Computed properties of BePb3S4 (R-3m)

The starting structure is that of Pb3CdSe4 (R-3m), with Cd replaced by Be and Se replaced by S.

How was it computed?
VASP relaxed the cell in r2SCAN, with PBE PAW potentials (Be, S, Pb_d), a 450 eV cutoff, Gaussian smearing of 0.1 eV. A copy was also relaxed with PBEsol (VASP) and the machine-learned potential PET-OMAD-S.

Computing times, on virtual CPUs of a shared Intel Xeon server
Method | k-points | One run
r2SCAN (VASP) | 11×11×11 | 4.1 min on 8 CPUs
PBEsol (VASP) | 11×11×11 | 2.5 min on 2 CPUs
HSE06 (VASP) | 6×6×6 | 39 min on 16 CPUs
PET-OMAD-S | n/a | under 1 s on 1 CPU
One run is the wall time to compute the 8-atom cell from scratch, at fixed geometry with those k-points, plus any analysis of its bands, orbitals and charges, which differs between methods.

A machine-learned potential finds that this structure, once disturbed, distorts and gains at least 167 meV per atom. The formation energy's elemental references include the S8 molecule. The density of states is a broadened average over interpolated bands, and can be 20% or more from the value at the Fermi level itself.

Where are the atoms?
The crystal is trigonal (R-3m). Its primitive cell in POSCAR format:
BePb3S4
1.0
1.9729 3.4172 0
-1.9729 3.4172 0
0 -2.2781 13.5024
Be S Pb
1 4 3
Direct
0 0 0
0.8789 0.8789 0.6366
0.6377 0.6377 0.9132
0.3623 0.3623 0.0868
0.1211 0.1211 0.3634
0.7425 0.7425 0.2276
0.5 0.5 0.5
0.2575 0.2575 0.7724

What does the calculation predict?
Property | Method and value
Formation energy (eV/atom) | r2SCAN gives −0.499, PBEsol gives −0.421, PET-OMAD-S gives −0.445
Volume per atom (Å³) | r2SCAN gives 22.76, PBEsol gives 21.92, PET-OMAD-S gives 21.69
Density of states at E_F (states/eV per atom) | r2SCAN gives 0.03, PBEsol gives 0.06

It has no band gap in r2SCAN, and the states at the Fermi level are mainly Pb p and S p.

What is known of its stability?
At 0 K, PET-OMAD-S finds it unstable against strain.